Computed properties of TaW2Ti (Imm2)

This crystal was built from TaW2Mo (Imm2) by replacing Mo by Ti.

We optimised the atoms and lattice with plane-wave r2SCAN, keeping the symmetry. For comparison we relaxed it with the hybrid HSE06, PBEsol and the machine-learned potential MACE-MPA-0.

Computing times, on virtual CPUs of a shared AMD EPYC server
Method | k-points | One run
r2SCAN | 11×11×11 | 1.7 min on 1 CPU
PBEsol | 11×11×11 | 68 s on 1 CPU
r2SCAN (second run) | 11×11×11 | 71 s on 1 CPU
HSEsol | 9×9×9 | 68 s on 4 CPUs
HSE06 | 9×9×9 | 72 s on 4 CPUs
MACE-MPA-0 | n/a | under 1 s on 1 CPU
PBEsol+DMFT (w2dynamics) | 12×12×12 | not given
One run is the wall time to compute the 4-atom cell from scratch, at fixed geometry with those k-points, plus any analysis of its bands, orbitals and charges, which differs between methods. DMFT's k-points and times are for primitive cells, which can have fewer atoms, and one run covers its bands and all the iterations of its loop.

HSE06 tends to make a metal's bands too wide and its moments too large, so a GGA is often nearer to measurement. The density of states is a broadened average over interpolated bands, and can be 20% or more from the value at the Fermi level itself.

The crystal is orthorhombic (Imm2). Its primitive cell in POSCAR format:
TaW2Ti
1.0
-3.19 0 0
0 4.5299 0
1.595 -2.2649 -4.5599
Ti Ta W
1 1 2
Direct
0.2444 0.7444 0.4888
0.0083 0.0083 0.0165
0.4925 0.4925 0.985
0.7584 0.2584 0.5168

Property | Method and value
Formation energy (eV/atom) | r2SCAN gives −0.057, HSE06 gives −0.039, PBEsol gives −0.069, MACE-MPA-0 gives −0.070
Volume per atom (Å³) | r2SCAN gives 16.47, HSE06 gives 16.46, PBEsol gives 16.15, MACE-MPA-0 gives 16.63
Bulk modulus (GPa) | PBEsol gives 227, MACE-MPA-0 gives 232
Density of states at E_F (states/eV per atom) | r2SCAN gives 0.87, HSE06 gives 0.70, PBEsol gives 0.90
Shear modulus (GPa) | PBEsol gives 82, MACE-MPA-0 gives 87
Debye temperature from elasticity (K) | PBEsol gives 305, MACE-MPA-0 gives 316
Highest phonon at Γ (cm⁻¹) | r2SCAN gives 266, HSE06 gives 261, PBEsol gives 265, MACE-MPA-0 gives 255

It has no band gap in r2SCAN, and the states at the Fermi level are mainly W d and Ti d. It has none in HSEsol or HSE06 either. Dynamical mean-field theory (PBEsol+DMFT in w2dynamics; U = 3.7 eV and J = 0.57 eV on Ti d) describes the paramagnet at 600 K. Such results depend on U and J. The paramagnet is a Fermi liquid. It has a mass enhancement of 1.0 and no large unscreened d moment.

At 0 K, r2SCAN finds no imaginary vibration at the zone centre.